Relaxed structures: BaPbSn2O6

In BaPbSn2O6, every Ba atom was replaced by Ca or Sr. Each began in the structure of BaPbSn2O6, and the atoms and the lattice relaxed within its symmetry.

BaPbSn2O6 (Pmm2), relaxed in PBE (GPAW):
{"group": "Pmm2", "cell": {"a": 4.163, "b": 8.304, "c": 4.161}, "sites": [["Ba", "1d", 0.5, 0.5, 0.4248], ["O", "1a", 0, 0, 0.9784], ["O", "1b", 0, 0.5, 0.9276], ["O", "2g", 0, 0.2551, 0.4293], ["O", "2h", 0.5, 0.2436, 0.9533], ["Pb", "1c", 0.5, 0, 0.3405], ["Sn", "2g", 0, 0.2486, 0.9217]]}

CaPbSn2O6 (Pmm2), unstable to distortion according to a learned potential, relaxed in PBE (GPAW) (doubtful):
{"group": "Pmm2", "cell": {"a": 4.073, "b": 8.174, "c": 4.175}, "sites": [["Ca", "1d", 0.5, 0.5, 0.3299], ["O", "1a", 0, 0, 0.9823], ["O", "1b", 0, 0.5, 0.9701], ["O", "2g", 0, 0.2679, 0.4323], ["O", "2h", 0.5, 0.2516, 0.9802], ["Pb", "1c", 0.5, 0, 0.3435], ["Sn", "2g", 0, 0.253, 0.9146]]}

SrPbSn2O6 (Pmm2), unstable to distortion according to a learned potential, relaxed in PBE (GPAW):
{"group": "Pmm2", "cell": {"a": 4.114, "b": 8.242, "c": 4.136}, "sites": [["O", "1a", 0, 0, 0.9789], ["O", "1b", 0, 0.5, 0.9328], ["O", "2g", 0, 0.2648, 0.4293], ["O", "2h", 0.5, 0.2484, 0.9624], ["Pb", "1c", 0.5, 0, 0.3399], ["Sn", "2g", 0, 0.2517, 0.9202], ["Sr", "1d", 0.5, 0.5, 0.4046]]}

SrPbSn2O6 (Pmm2), held on the lattice of BaPbSn2O6, relaxed in PBE (GPAW):
{"group": "Pmm2", "cell": {"a": 4.163, "b": 8.304, "c": 4.161}, "sites": [["O", "1a", 0, 0, 0.9812], ["O", "1b", 0, 0.5, 0.9363], ["O", "2g", 0, 0.2664, 0.4304], ["O", "2h", 0.5, 0.2478, 0.9644], ["Pb", "1c", 0.5, 0, 0.3311], ["Sn", "2g", 0, 0.2521, 0.9207], ["Sr", "1d", 0.5, 0.5, 0.4004]]}
